Relaxed structures: AuGa2

A uniaxial stress strained AuGa2 along [001]. Positive strain is tensile. The atoms and the rest of the lattice relaxed, so that the only stress is the imposed one.

AuGa2 (Fm-3m), relaxed in PBE+D4 (CP2K):
{"group": "Fm-3m", "cell": {"a": 6.1}, "sites": [["Au", "4a", 0, 0, 0], ["Ga", "8c", 0.25, 0.25, 0.25]]}

AuGa2 (Fm-3m), -1.5% uniaxial strain along [001], relaxed in PBEsol (our DFT code):
{"group": "I4/mmm", "cell": {"a": 4.329, "c": 5.994}, "sites": [["Au", "2a", 0, 0, 0], ["Ga", "4d", 0, 0.5, 0.25]]}

AuGa2 (Fm-3m), -1.5% uniaxial strain along [001], relaxed in PBE (Quantum ESPRESSO):
{"group": "I4/mmm", "cell": {"a": 4.409, "c": 6.104}, "sites": [["Au", "2a", 0, 0, 0], ["Ga", "4d", 0, 0.5, 0.25]]}

AuGa2 (Fm-3m), -1.5% uniaxial strain along [001], relaxed in r2SCAN (our DFT code):
{"group": "I4/mmm", "cell": {"a": 4.341, "c": 6.01}, "sites": [["Au", "2a", 0, 0, 0], ["Ga", "4d", 0, 0.5, 0.25]]}

AuGa2 (Fm-3m), -1.5% uniaxial strain along [001], relaxed in PBE+D4 (CP2K):
{"group": "I4/mmm", "cell": {"a": 4.34, "c": 6.009}, "sites": [["Au", "2a", 0, 0, 0], ["Ga", "4d", 0, 0.5, 0.25]]}

AuGa2 (Fm-3m), +1.5% uniaxial strain along [001], relaxed in PBEsol (our DFT code):
{"group": "I4/mmm", "cell": {"a": 4.276, "c": 6.177}, "sites": [["Au", "2a", 0, 0, 0], ["Ga", "4d", 0, 0.5, 0.25]]}

AuGa2 (Fm-3m), +1.5% uniaxial strain along [001], relaxed in PBE (Quantum ESPRESSO):
{"group": "I4/mmm", "cell": {"a": 4.354, "c": 6.29}, "sites": [["Au", "2a", 0, 0, 0], ["Ga", "4d", 0, 0.5, 0.25]]}

AuGa2 (Fm-3m), +1.5% uniaxial strain along [001], relaxed in r2SCAN (our DFT code):
{"group": "I4/mmm", "cell": {"a": 4.287, "c": 6.193}, "sites": [["Au", "2a", 0, 0, 0], ["Ga", "4d", 0, 0.5, 0.25]]}

AuGa2 (Fm-3m), +1.5% uniaxial strain along [001], relaxed in PBE+D4 (CP2K):
{"group": "I4/mmm", "cell": {"a": 4.287, "c": 6.192}, "sites": [["Au", "2a", 0, 0, 0], ["Ga", "4d", 0, 0.5, 0.25]]}

AuGa2 (Fm-3m), +3% uniaxial strain along [001], relaxed in PBEsol (our DFT code):
{"group": "I4/mmm", "cell": {"a": 4.25, "c": 6.268}, "sites": [["Au", "2a", 0, 0, 0], ["Ga", "4d", 0, 0.5, 0.25]]}

AuGa2 (Fm-3m), +3% uniaxial strain along [001], relaxed in PBE (Quantum ESPRESSO):
{"group": "I4/mmm", "cell": {"a": 4.33, "c": 6.383}, "sites": [["Au", "2a", 0, 0, 0], ["Ga", "4d", 0, 0.5, 0.25]]}

AuGa2 (Fm-3m), +3% uniaxial strain along [001], relaxed in r2SCAN (our DFT code):
{"group": "I4/mmm", "cell": {"a": 4.26, "c": 6.285}, "sites": [["Au", "2a", 0, 0, 0], ["Ga", "4d", 0, 0.5, 0.25]]}

AuGa2 (Fm-3m), +3% uniaxial strain along [001], relaxed in PBE+D4 (CP2K):
{"group": "I4/mmm", "cell": {"a": 4.26, "c": 6.283}, "sites": [["Au", "2a", 0, 0, 0], ["Ga", "4d", 0, 0.5, 0.25]]}

AuGa2 (Fm-3m), +3% uniaxial strain along [001], other dimensions held, relaxed in PBEsol (our DFT code):
{"group": "I4/mmm", "cell": {"a": 4.303, "c": 6.268}, "sites": [["Au", "2a", 0, 0, 0], ["Ga", "4d", 0, 0.5, 0.25]]}

AuGa2 (Fm-3m), +3% uniaxial strain along [001], other dimensions held, relaxed in PBE (Quantum ESPRESSO):
{"group": "I4/mmm", "cell": {"a": 4.382, "c": 6.383}, "sites": [["Au", "2a", 0, 0, 0], ["Ga", "4d", 0, 0.5, 0.25]]}

AuGa2 (Fm-3m), +3% uniaxial strain along [001], other dimensions held, relaxed in r2SCAN (our DFT code):
{"group": "I4/mmm", "cell": {"a": 4.315, "c": 6.285}, "sites": [["Au", "2a", 0, 0, 0], ["Ga", "4d", 0, 0.5, 0.25]]}

AuGa2 (Fm-3m), +3% uniaxial strain along [001], other dimensions held, relaxed in PBE+D4 (CP2K):
{"group": "I4/mmm", "cell": {"a": 4.314, "c": 6.283}, "sites": [["Au", "2a", 0, 0, 0], ["Ga", "4d", 0, 0.5, 0.25]]}
